Relaxed structures: TiCl3

In a sheet of TiCl3, every Cl atom was replaced by F or Br. Each began in the structure of TiCl3, and the atoms and the in-plane lattice relaxed within its symmetry.

A sheet of TiCl3, spin-polarized, relaxed in r2SCAN (VASP):
8
Lattice="6.173 0 0 -3.0865 5.3459 0 0 0 15.8069" pbc="T T F"
Cl 2.202 0 6.518
Cl -1.101 1.907 6.518
Cl 1.985 3.439 6.518
Ti 3.086 1.782 7.903
Ti 0 3.564 7.903
Cl 3.971 0 9.289
Cl 1.101 1.907 9.289
Cl -1.985 3.439 9.289

A sheet of TiBr3, held on the lattice of TiCl3, spin-polarized, relaxed in PBEsol (GPAW):
8
Lattice="5.9098 0 0 -2.9549 5.1181 0 0 0 15.8069" pbc="T T F"
Br 1.948 0 6.341
Br -0.974 1.687 6.341
Br 1.981 3.431 6.341
Ti 2.955 1.706 7.903
Ti 0 3.412 7.903
Br 3.962 0 9.466
Br 0.974 1.687 9.466
Br -1.981 3.431 9.466
